Relaxed structures: MgO

Biaxial strain was applied to MgO in the (10-10) plane. Positive strain is tensile. The atoms and the rest of the lattice relaxed, so that the only stress is the imposed one.

MgO (P63mc), -2% biaxial strain in the (10-10) plane, relaxed in PBE (VASP):
{"group": "Cmc2_1", "cell": {"a": 3.246, "b": 5.848, "c": 5.011}, "sites": [["Mg", "4a", 0, 0.3356, 0.009], ["O", "4a", 0, 0.3367, 0.6107]]}

MgO (P63mc), -1% biaxial strain in the (10-10) plane, relaxed in PBE (VASP):
{"group": "Cmc2_1", "cell": {"a": 3.279, "b": 5.791, "c": 5.062}, "sites": [["Mg", "4a", 0, 0.3344, 0.0074], ["O", "4a", 0, 0.3351, 0.6123]]}

MgO (P63mc), +1% biaxial strain in the (10-10) plane, relaxed in PBE (VASP):
{"group": "Cmc2_1", "cell": {"a": 3.345, "b": 5.682, "c": 5.164}, "sites": [["Mg", "4a", 0, 0.3322, 0.4954], ["O", "4a", 0, 0.3316, 0.8849]]}

MgO (P63mc), +2% biaxial strain in the (10-10) plane, relaxed in PBE (VASP):
{"group": "Cmc2_1", "cell": {"a": 3.378, "b": 5.629, "c": 5.215}, "sites": [["Mg", "4a", 0, 0.3312, 0.4966], ["O", "4a", 0, 0.3298, 0.8837]]}

MgO (P63mc), +2% biaxial strain in the (10-10) plane, other dimensions held, relaxed in PBE (VASP):
{"group": "Cmc2_1", "cell": {"a": 3.378, "b": 5.736, "c": 5.215}, "sites": [["Mg", "4a", 0, 0.3323, 0.4957], ["O", "4a", 0, 0.3316, 0.8846]]}
